Relaxed structures: Mg2La

The crystal structure of Mg2La was changed from Cmcm to Fd-3m or C2/m. The composition was held, and the atoms and the lattice relaxed within each structure's symmetry.

Mg2La (Cmcm), unstable to distortion according to a learned potential, relaxed in r2SCAN (VASP):
{"group": "Cmcm", "cell": {"a": 3.342, "b": 17.957, "c": 5.662}, "sites": [["La", "4c", 0, 0.1081, 0.25], ["Mg", "4c", 0, 0.217, 0.75], ["Mg", "4c", 0, 0.4419, 0.25]]}

Mg2La (Cmcm), unstable to distortion according to a learned potential, relaxed in PBE (VASP):
{"group": "Cmcm", "cell": {"a": 3.37, "b": 17.91, "c": 5.653}, "sites": [["La", "4c", 0, 0.108, 0.25], ["Mg", "4c", 0, 0.2179, 0.75], ["Mg", "4c", 0, 0.4419, 0.25]]}

Mg2La (Immm), relaxed in r2SCAN (VASP):
{"group": "Immm", "cell": {"a": 3.421, "b": 3.468, "c": 14.07}, "sites": [["La", "2c", 0, 0, 0.5], ["Mg", "4i", 0, 0, 0.1801]]}

Mg2La (Immm), relaxed in PBE (VASP):
{"group": "Immm", "cell": {"a": 3.437, "b": 3.481, "c": 14.035}, "sites": [["La", "2c", 0, 0, 0.5], ["Mg", "4i", 0, 0, 0.1792]]}
